Relaxed structures: GdCdGa

In GdCdGa, one Ga atom in 9 (next to 6 Cd and 3 Gd) was replaced by Li or Al. All runs used one cell of 27 atoms, in which the atoms and the lattice relaxed.

GdCdGa (P31m), spin-polarized, relaxed in PBEsol:
{"group": "P31m", "cell": {"a": 7.199, "c": 4.36}, "sites": [["Cd", "3c", 0, 0.752, 0.5], ["Ga", "1a", 0, 0, 0.0001], ["Ga", "2b", "1/3", "2/3", 0.5], ["Gd", "3c", 0, 0.4227, 0.9999]]}

GdCdGa (started in P31m), spin-polarized, relaxed in r2SCAN:
{"group": "P-62m", "cell": {"a": 7.281, "c": 4.403}, "sites": [["Cd", "3g", 0, 0.7519, 0.5], ["Ga", "1a", 0, 0, 0], ["Ga", "2d", "1/3", "2/3", 0.5], ["Gd", "3f", 0, 0.4225, 0]]}

Li substituting for Ga (next to 6 Cd and 3 Gd) in GdCdGa (P31m), 1 in 9, spin-polarized, relaxed in PBEsol:
{"group": "R3m", "cell": {"a": 12.424, "c": 13.167}, "sites": [["Cd", "9b", 0.0808, 0.1616, 0.8382], ["Cd", "9b", 0.081, 0.1621, 0.1622], ["Cd", "9b", 0.0823, 0.1645, 0.4994], ["Ga", "3a", 0, 0, 0.3324], ["Ga", "3a", 0, 0, 0.6673], ["Ga", "18c", 0.0003, 0.3336, 0.8334], ["Gd", "9b", 0.1914, 0.3827, 0.6669], ["Gd", "9b", 0.1923, 0.3847, 0], ["Gd", "9b", 0.1927, 0.3854, 0.3331], ["Li", "3a", 0, 0, 0.0004]]}

Li substituting for Ga (next to 6 Cd and 3 Gd) in GdCdGa (P31m), 1 in 9, spin-polarized, relaxed in r2SCAN:
{"group": "R3m", "cell": {"a": 12.554, "c": 13.332}, "sites": [["Cd", "9b", 0.0807, 0.1615, 0.8375], ["Cd", "9b", 0.0809, 0.1618, 0.1629], ["Cd", "9b", 0.0822, 0.1645, 0.4995], ["Ga", "3a", 0, 0, 0.3329], ["Ga", "3a", 0, 0, 0.6668], ["Ga", "18c", 0, 0.333, 0.1667], ["Gd", "9b", 0.1911, 0.3822, 0.6667], ["Gd", "9b", 0.1918, 0.3836, 0], ["Gd", "9b", 0.1924, 0.3847, 0.3332], ["Li", "3a", 0, 0, 0.0002]]}

Al substituting for Ga (next to 6 Cd and 3 Gd) in GdCdGa (P31m), 1 in 9, spin-polarized, relaxed in PBEsol:
{"group": "R3m", "cell": {"a": 12.473, "c": 13.106}, "sites": [["Al", "3a", 0, 0, 0.0006], ["Cd", "9b", 0.0824, 0.1648, 0.4991], ["Cd", "9b", 0.0824, 0.1648, 0.8348], ["Cd", "9b", 0.0827, 0.1653, 0.1661], ["Ga", "3a", 0, 0, 0.3327], ["Ga", "3a", 0, 0, 0.6669], ["Ga", "18c", 0.0003, 0.3336, 0.1667], ["Gd", "9b", 0.1903, 0.3807, 0.6669], ["Gd", "9b", 0.192, 0.3841, 0.9998], ["Gd", "9b", 0.1924, 0.3849, 0.3333]]}

Al substituting for Ga (next to 6 Cd and 3 Gd) in GdCdGa (P31m), 1 in 9, spin-polarized, relaxed in r2SCAN:
{"group": "R3m", "cell": {"a": 12.613, "c": 13.235}, "sites": [["Al", "3a", 0, 0, 0.0005], ["Cd", "9b", 0.0824, 0.1647, 0.835], ["Cd", "9b", 0.0824, 0.1648, 0.4991], ["Cd", "9b", 0.0826, 0.1653, 0.1658], ["Ga", "3a", 0, 0, 0.3327], ["Ga", "3a", 0, 0, 0.6669], ["Ga", "18c", 0.0003, 0.3336, "1/6"], ["Gd", "9b", 0.1903, 0.3806, 0.6669], ["Gd", "9b", 0.1921, 0.3841, 0.9998], ["Gd", "9b", 0.1924, 0.3849, 0.3333]]}
